Computed properties of Ru2NiAgAl4 (R-3m)

Ru2NiAgAl4 was modelled from Ru2CoAgAl4 (R-3m; itself made from RuNiAl2 by substitution) by replacing Co by Ni.

How was it computed?
Structure relaxed by PBE in the program VASP. Relaxed separately: the machine-learned potential SevenNet-0.

Computing times, on virtual CPUs of a shared server
Method | k-points | One run
PBE (VASP) | 11×11×11 | 5 min on 1 CPU
SevenNet-0 | n/a | under 1 s on 1 CPU
One run is the wall time to compute the 8-atom cell from scratch, at fixed geometry with those k-points, plus any analysis of its bands, orbitals and charges, which differs between methods.

The density of states is a broadened average over interpolated bands, and can be 20% or more from the value at the Fermi level itself. The properties listed below are for a state with no moment on Ni.

What does the calculation predict?
Formation energy (eV/atom): PBE gives −0.479, SevenNet-0 gives −0.529
Volume per atom (Å³): PBE gives 13.79, SevenNet-0 gives 13.81
Bulk modulus (GPa): SevenNet-0 gives 156
Density of states at E_F (states/eV per atom): PBE gives 0.52

It has no band gap in PBE, and the states at the Fermi level are mainly Ru d and Ni d.

What is known of its stability?
At 0 K, SevenNet-0 finds it unstable, with imaginary vibration in a supercell of 32 atoms (down to 52i cm⁻¹).

Where are the atoms?
data_Ru2NiAgAl4
_symmetry_space_group_name_H-M 'R-3m'
_symmetry_Int_Tables_number 166
_cell_length_a 4.265
_cell_length_b 4.265
_cell_length_c 21.01
_cell_angle_alpha 90
_cell_angle_beta 90
_cell_angle_gamma 120
loop_
_atom_site_label
_atom_site_fract_x
_atom_site_fract_y
_atom_site_fract_z
Al1 0 0 0.3699
Al2 0 0 0.1183
Ni1 0 0 0
Ru1 0 0 0.2493
Ag1 0 0 0.5